B5N2Sb3 (Cm)

This crystal was derived from Ga5As2Sb3 (Cm; itself made from GaSb by substitution) by replacing As by N, then replacing Ga by B.

Method
Structure relaxed by r2SCAN in the program VASP. Relaxed separately: PBEsol (VASP).

Computing times, on virtual CPUs of a shared Intel Xeon server
Method | k-points | One run
r2SCAN (VASP) | 9×9×9 | 3.5 min on 4 CPUs
PBEsol (VASP) | 9×9×9 | 2.5 min on 2 CPUs
One run is the wall time to compute the 10-atom cell from scratch, at fixed geometry with those k-points, plus any analysis of its bands, orbitals and charges, which differs between methods.

A machine-learned potential finds that this structure, once disturbed, distorts and gains at least 275 meV per atom. The density of states is a broadened average over interpolated bands, and can be 20% or more from the value at the Fermi level itself.

Structure
The crystal is monoclinic, Cm (No. 8), with a = 10.608 Å, b = 3.432 Å, c = 8.130 Å, β = 118.3°. Its sites are B 2a (0.9537, 0, 0.953), 2a (0.6253, 0, 0.406), 2a (0.1706, 0, 0.824), 2a (0.7968, 0, 0.130), 2a (0.4447, 0, 0.664); N 2a (0.7925, 0, 0.940), 2a (0.0137, 0, 0.784); Sb 2a (0.5842, 0, 0.117), 2a (0.2166, 0, 0.585), 2a (0.4020, 0, 0.347).

Stability
In r2SCAN it is unstable against its elements.

Properties
Method | Formation energy (eV/atom) | Volume per atom (Å³) | Density of states at E_F (states/eV per atom)
r2SCAN | 0.581 | 13.03 | 0.09
PBEsol | 0.536 | 12.66 | 0.12

It has no band gap in r2SCAN, and the states at the Fermi level are mainly B p and Sb p. The machine-learned potential PET-MAD-S 1.6 has no result, as it relaxes the crystal to another structure.